Computed properties of La6Zn4CdSi (Cmmm)

This crystal was modelled from Sc6Zn5Si (Cmmm) by replacing 20% of the Zn by Cd in an ordered pattern, then replacing Sc by La.

r2SCAN: meta-GGA DFT, gave the structure
HSE06: hybrid DFT, relaxed for itself
PBEsol: plane-wave DFT, relaxed for itself
PET-MAD-S 1.6: machine-learned potential, relaxed for itself

Computing times, on virtual CPUs of a shared AMD EPYC server
Method | k-points | One run
r2SCAN | 8×8×5 | 92 s on 2 CPUs
PBEsol | 8×8×5 | 1.8 min on 1 CPU
r2SCAN+SOC | 8×8×5 | 2.2 min on 6 CPUs
HSE06 | 8×8×5 | 47 s on 16 CPUs
PET-MAD-S 1.6 | n/a | under 1 s on 1 CPU
One run is the wall time to compute the 12-atom cell from scratch, at fixed geometry with those k-points, plus any analysis of its bands, orbitals and charges, which differs between methods.

HSE06 tends to make a metal's bands too wide and its moments too large, so a GGA is often nearer to measurement. The density of states is a broadened average over interpolated bands, and can be 20% or more from the value at the Fermi level itself.

Property | r2SCAN | HSE06 | PBEsol | PET-MAD-S 1.6
Formation energy (eV/atom) | −0.391 | −0.403 | −0.337 | −0.386
Volume per atom (Å³) | 26.96 | 27.30 | 25.59 | 26.68
Bulk modulus (GPa) | 51 | n/a | 54 | 49
Density of states within 0.4 eV of E_F (states/eV per atom) | 0.83 | 0.69 | 0.88 | n/a
Shear modulus (GPa) | 25 | n/a | 24 | 12
Debye temperature from elasticity (K) | 221 | n/a | 213 | 153
Highest phonon at Γ (cm⁻¹) | n/a | n/a | 234 | 221

It has no band gap in r2SCAN. It has none in HSE06 either.

At 0 K, PBEsol finds no imaginary vibration at the zone centre, though PET-MAD-S 1.6 finds it unstable, with imaginary vibration at the zone centre (down to 28i cm⁻¹).

data_La6Zn4CdSi
_symmetry_space_group_name_H-M 'Cmmm'
_symmetry_Int_Tables_number 65
_cell_length_a 5.314
_cell_length_b 16.052
_cell_length_c 7.584
_cell_angle_alpha 90
_cell_angle_beta 90
_cell_angle_gamma 90
loop_
_atom_site_label
_atom_site_fract_x
_atom_site_fract_y
_atom_site_fract_z
Si1 0 0.5 0.5
La1 0 0 0.2708
La2 0 0.3339 0.2575
Cd1 0 0.5 0
Zn1 0 0.1654 0
Zn2 0 0.1759 0.5